Relaxed structures: Ti3Mo2C2N3

In Ti3Mo2C2N3 at 16 GPa, every Ti atom was replaced by Si or Ru. Each began in the structure of Ti3Mo2C2N3, and the atoms and the lattice relaxed at 16 GPa within its symmetry.

Si3Mo2C2N3 (R3m), at 16 GPa, relaxed in r2SCAN (VASP):
{"group": "R3m", "cell": {"a": 2.755, "c": 38.38}, "sites": [["C", "3a", 0, 0, 0.1012], ["C", "3a", 0, 0, 0.7081], ["Mo", "3a", 0, 0, 0.0038], ["Mo", "3a", 0, 0, 0.1983], ["N", "3a", 0, 0, 0.292], ["N", "3a", 0, 0, 0.4907], ["N", "3a", 0, 0, 0.9065], ["Si", "3a", 0, 0, 0.4027], ["Si", "3a", 0, 0, 0.6006], ["Si", "3a", 0, 0, 0.7961]]}

Si3Mo2C2N3 (R3m), at 16 GPa, relaxed in PBEsol (VASP):
{"group": "R3m", "cell": {"a": 2.754, "c": 38.106}, "sites": [["C", "3a", 0, 0, 0.1013], ["C", "3a", 0, 0, 0.7075], ["Mo", "3a", 0, 0, 0.0034], ["Mo", "3a", 0, 0, 0.1985], ["N", "3a", 0, 0, 0.2924], ["N", "3a", 0, 0, 0.4916], ["N", "3a", 0, 0, 0.9061], ["Si", "3a", 0, 0, 0.4024], ["Si", "3a", 0, 0, 0.6006], ["Si", "3a", 0, 0, 0.7964]]}

Ru3Mo2C2N3 (R3m), at 16 GPa, relaxed in r2SCAN (VASP):
{"group": "R3m", "cell": {"a": 3.154, "c": 33.612}, "sites": [["C", "3a", 0, 0, 0.1044], ["C", "3a", 0, 0, 0.7008], ["Mo", "3a", 0, 0, 0.0016], ["Mo", "3a", 0, 0, 0.1993], ["N", "3a", 0, 0, 0.2979], ["N", "3a", 0, 0, 0.5066], ["N", "3a", 0, 0, 0.9027], ["Ru", "3a", 0, 0, 0.3954], ["Ru", "3a", 0, 0, 0.5961], ["Ru", "3a", 0, 0, 0.7952]]}

Ru3Mo2C2N3 (R3m), at 16 GPa, relaxed in PBEsol (VASP):
{"group": "R3m", "cell": {"a": 3.149, "c": 32.762}, "sites": [["C", "3a", 0, 0, 0.2989], ["C", "3a", 0, 0, 0.8959], ["Mo", "3a", 0, 0, 0.8012], ["Mo", "3a", 0, 0, 0.9994], ["N", "3a", 0, 0, 0.0975], ["N", "3a", 0, 0, 0.4942], ["N", "3a", 0, 0, 0.7031], ["Ru", "3a", 0, 0, 0.2036], ["Ru", "3a", 0, 0, 0.4026], ["Ru", "3a", 0, 0, 0.6037]]}
